Relaxed structures: LiAgCl2

In LiAgCl2, one Cl atom in 16 was replaced by S or Te. All runs used one cell of 32 atoms, in which the atoms and the lattice relaxed.

LiAgCl2 (P-4m2), relaxed in r2SCAN0:
{"group": "P-4m2", "cell": {"a": 3.994, "c": 5.872}, "sites": [["Ag", "1c", 0.5, 0.5, 0.5], ["Cl", "2g", 0, 0.5, 0.218], ["Li", "1a", 0, 0, 0]]}

S substituting for Cl in LiAgCl2 (P-4m2), 1 in 16, spin-polarized, relaxed in HSE06:
{"group": "Fmm2", "cell": {"a": 15.868, "b": 16.202, "c": 11.761}, "sites": [["Ag", "8d", 0.0933, 0, 0.3672], ["Ag", "8d", 0.1321, 0, 0.8769], ["Ag", "16e", 0.1263, 0.2405, 0.3781], ["Cl", "4a", 0, 0, 0.7439], ["Cl", "8b", 0.25, 0.25, 0.2326], ["Cl", "8c", 0, 0.2494, 0.7354], ["Cl", "8d", 0.2351, 0, 0.245], ["Cl", "16e", 0.1247, 0.1179, 0.5193], ["Cl", "16e", 0.1279, 0.1291, 0.009], ["Li", "8c", 0, 0.123, 0.6329], ["Li", "8c", 0, 0.1331, 0.1142], ["Li", "16e", 0.2479, 0.1231, 0.1287], ["S", "4a", 0, 0, 0.2076]]}

S substituting for Cl in LiAgCl2 (P-4m2), 1 in 16, spin-polarized, relaxed in PBEsol:
{"group": "Fmm2", "cell": {"a": 15.704, "b": 16.02, "c": 11.332}, "sites": [["Ag", "8d", 0.0899, 0, 0.3594], ["Ag", "8d", 0.132, 0, 0.8818], ["Ag", "16e", 0.1264, 0.2342, 0.3788], ["Cl", "4a", 0, 0, 0.7512], ["Cl", "8b", 0.25, 0.25, 0.235], ["Cl", "8c", 0, 0.2495, 0.7387], ["Cl", "8d", 0.2352, 0, 0.2518], ["Cl", "16e", 0.1246, 0.1138, 0.5192], ["Cl", "16e", 0.1295, 0.1323, 0.004], ["Li", "8c", 0, 0.1221, 0.6356], ["Li", "8c", 0, 0.1354, 0.1097], ["Li", "16e", 0.2475, 0.1224, 0.1305], ["S", "4a", 0, 0, 0.1948]]}

S substituting for Cl in LiAgCl2 (P-4m2), 1 in 16, spin-polarized, relaxed in r2SCAN:
{"group": "Fmm2", "cell": {"a": 15.718, "b": 16.011, "c": 11.705}, "sites": [["Ag", "8d", 0.0903, 0, 0.3628], ["Ag", "8d", 0.1333, 0, 0.8812], ["Ag", "16e", 0.1259, 0.233, 0.3774], ["Cl", "4a", 0, 0, 0.75], ["Cl", "8b", 0.25, 0.25, 0.2334], ["Cl", "8c", 0, 0.2497, 0.7354], ["Cl", "8d", 0.2344, 0, 0.2478], ["Cl", "16e", 0.1246, 0.1142, 0.5218], ["Cl", "16e", 0.1292, 0.1327, 0.0056], ["Li", "8c", 0, 0.1215, 0.6361], ["Li", "8c", 0, 0.1347, 0.1096], ["Li", "16e", 0.2472, 0.1229, 0.1295], ["S", "4a", 0, 0, 0.2003]]}

S substituting for Cl in LiAgCl2 (P-4m2), 1 in 16, spin-polarized, relaxed in r2SCAN0:
{"group": "Fmm2", "cell": {"a": 15.676, "b": 16.009, "c": 11.773}, "sites": [["Ag", "8d", 0.0918, 0, 0.3675], ["Ag", "8d", 0.1334, 0, 0.8779], ["Ag", "16e", 0.1267, 0.2373, 0.3777], ["Cl", "4a", 0, 0, 0.7463], ["Cl", "8b", 0.25, 0.25, 0.2318], ["Cl", "8c", 0, 0.2498, 0.7354], ["Cl", "8d", 0.2338, 0, 0.245], ["Cl", "16e", 0.1244, 0.1165, 0.5209], ["Cl", "16e", 0.1285, 0.1305, 0.0076], ["Li", "8c", 0, 0.1225, 0.6349], ["Li", "8c", 0, 0.1343, 0.1116], ["Li", "16e", 0.2477, 0.1227, 0.1289], ["S", "4a", 0, 0, 0.2049]]}

Te substituting for Cl in LiAgCl2 (P-4m2), 1 in 16, spin-polarized, relaxed in HSE06:
{"group": "Fmm2", "cell": {"a": 15.85, "b": 16.409, "c": 11.896}, "sites": [["Ag", "8d", 0.0936, 0, 0.3854], ["Ag", "8d", 0.1335, 0, 0.8785], ["Ag", "16e", 0.128, 0.2362, 0.3755], ["Cl", "4a", 0, 0, 0.7466], ["Cl", "8b", 0.25, 0.25, 0.2308], ["Cl", "8c", 0, 0.2461, 0.7368], ["Cl", "8d", 0.2355, 0, 0.2437], ["Cl", "16e", 0.1249, 0.1211, 0.5243], ["Cl", "16e", 0.1304, 0.132, 0.0025], ["Li", "8c", 0, 0.1211, 0.6375], ["Li", "8c", 0, 0.1505, 0.0992], ["Li", "16e", 0.2465, 0.1228, 0.1304], ["Te", "4a", 0, 0, 0.1986]]}

Te substituting for Cl in LiAgCl2 (P-4m2), 1 in 16, spin-polarized, relaxed in PBEsol:
{"group": "Fmm2", "cell": {"a": 15.669, "b": 16.735, "c": 10.876}, "sites": [["Ag", "8d", 0.0902, 0, 0.3535], ["Ag", "8d", 0.1231, 0, 0.9326], ["Ag", "16e", 0.1303, 0.2219, 0.3736], ["Cl", "4a", 0, 0, 0.7676], ["Cl", "8b", 0.25, 0.25, 0.2249], ["Cl", "8c", 0, 0.246, 0.7383], ["Cl", "8d", 0.2436, 0, 0.2609], ["Cl", "16e", 0.1209, 0.1105, 0.5207], ["Cl", "16e", 0.1392, 0.1433, 0.9938], ["Li", "8c", 0, 0.1169, 0.6491], ["Li", "8c", 0, 0.1585, 0.0826], ["Li", "16e", 0.2486, 0.1193, 0.6371], ["Te", "4a", 0, 0, 0.1476]]}

Te substituting for Cl in LiAgCl2 (P-4m2), 1 in 16, spin-polarized, relaxed in r2SCAN:
{"group": "Fmm2", "cell": {"a": 15.664, "b": 16.192, "c": 11.818}, "sites": [["Ag", "8d", 0.0907, 0, 0.3756], ["Ag", "8d", 0.135, 0, 0.8894], ["Ag", "16e", 0.1273, 0.2239, 0.3736], ["Cl", "4a", 0, 0, 0.7581], ["Cl", "8b", 0.25, 0.25, 0.2319], ["Cl", "8c", 0, 0.2468, 0.7372], ["Cl", "8d", 0.2351, 0, 0.248], ["Cl", "16e", 0.1239, 0.1154, 0.5279], ["Cl", "16e", 0.1335, 0.1385, 0.9976], ["Li", "8c", 0, 0.1184, 0.6438], ["Li", "8c", 0, 0.1545, 0.0911], ["Li", "16e", 0.246, 0.1227, 0.1313], ["Te", "4a", 0, 0, 0.186]]}

Te substituting for Cl in LiAgCl2 (P-4m2), 1 in 16, spin-polarized, relaxed in r2SCAN0:
{"group": "Fmm2", "cell": {"a": 15.641, "b": 16.213, "c": 11.894}, "sites": [["Ag", "8d", 0.0926, 0, 0.3826], ["Ag", "8d", 0.1348, 0, 0.8829], ["Ag", "16e", 0.1281, 0.2298, 0.3746], ["Cl", "4a", 0, 0, 0.7519], ["Cl", "8b", 0.25, 0.25, 0.2301], ["Cl", "8c", 0, 0.2466, 0.7368], ["Cl", "8d", 0.2343, 0, 0.2446], ["Cl", "16e", 0.1242, 0.1185, 0.5268], ["Cl", "16e", 0.132, 0.1354, 0.9999], ["Li", "8c", 0, 0.1199, 0.6413], ["Li", "8c", 0, 0.1526, 0.095], ["Li", "16e", 0.2462, 0.1227, 0.1307], ["Te", "4a", 0, 0, 0.1938]]}
